Relaxed structures: Ga3AlN4

In Ga3AlN4, one N atom in 16 (site 1 of 4) was replaced by C, P or Se. All runs used one cell of 32 atoms, in which the atoms and the lattice relaxed.

C substituting for N (site 1 of 4) in Ga3AlN4 (P3m1), 1 in 16, relaxed in PBEsol (VASP):
{"group": "P3m1", "cell": {"a": 6.327, "c": 10.362}, "sites": [["Al", "1a", 0, 0, 0.2434], ["Al", "3d", 0.5006, 0.0012, 0.2482], ["C", "1a", 0, 0, 0.4318], ["Ga", "1a", 0, 0, 0.7496], ["Ga", "1b", "1/3", "2/3", 0.0039], ["Ga", "1b", "1/3", "2/3", 0.4969], ["Ga", "3d", 0.0012, 0.5006, 0.7512], ["Ga", "3d", 0.3331, 0.1666, 0.5004], ["Ga", "3d", 0.3342, 0.1671, 0.0014], ["N", "1a", 0, 0, 0.9387], ["N", "1b", "1/3", "2/3", 0.1936], ["N", "1b", "1/3", "2/3", 0.6859], ["N", "3d", 0.0015, 0.5008, 0.9391], ["N", "3d", 0.3358, 0.1679, 0.689], ["N", "3d", 0.3358, 0.1679, 0.1896], ["N", "3d", 0.5005, 0.0009, 0.4332]]}

P substituting for N (site 1 of 4) in Ga3AlN4 (P3m1), 1 in 16, relaxed in PBEsol (VASP):
{"group": "P3m1", "cell": {"a": 6.412, "c": 10.44}, "sites": [["Al", "1a", 0, 0, 0.2152], ["Al", "3d", 0.5013, 0.0025, 0.249], ["Ga", "1a", 0, 0, 0.7486], ["Ga", "1b", "1/3", "2/3", 0.0065], ["Ga", "1b", "1/3", "2/3", 0.4958], ["Ga", "3d", 0.0041, 0.5021, 0.7534], ["Ga", "3d", 0.3385, 0.1693, 0.9977], ["Ga", "3d", 0.3608, 0.1804, 0.5076], ["N", "1a", 0, 0, 0.9404], ["N", "1b", "1/3", "2/3", 0.1961], ["N", "1b", "1/3", "2/3", 0.6861], ["N", "3d", 0.0044, 0.5022, 0.9397], ["N", "3d", 0.339, 0.1695, 0.6948], ["N", "3d", 0.3402, 0.1701, 0.1847], ["N", "3d", 0.5009, 0.0019, 0.4339], ["P", "1a", 0, 0, 0.429]]}

Se substituting for N (site 1 of 4) in Ga3AlN4 (P3m1), 1 in 16, relaxed in PBEsol (VASP):
{"group": "P3m1", "cell": {"a": 6.428, "c": 10.507}, "sites": [["Al", "1a", 0, 0, 0.2088], ["Al", "3d", 0.0004, 0.5002, 0.2464], ["Ga", "1a", 0, 0, 0.7531], ["Ga", "1b", "1/3", "2/3", 0.0041], ["Ga", "1b", "1/3", "2/3", 0.4949], ["Ga", "3d", 0.0037, 0.5019, 0.7538], ["Ga", "3d", 0.3394, 0.1697, 0.9978], ["Ga", "3d", 0.3899, 0.1949, 0.5126], ["N", "1a", 0, 0, 0.9457], ["N", "1b", "1/3", "2/3", 0.1911], ["N", "1b", "1/3", "2/3", 0.6856], ["N", "3d", 0.0034, 0.5017, 0.9395], ["N", "3d", 0.0067, 0.5033, 0.4287], ["N", "3d", 0.3352, 0.1676, 0.6969], ["N", "3d", 0.3396, 0.1698, 0.1854], ["Se", "1a", 0, 0, 0.4336]]}
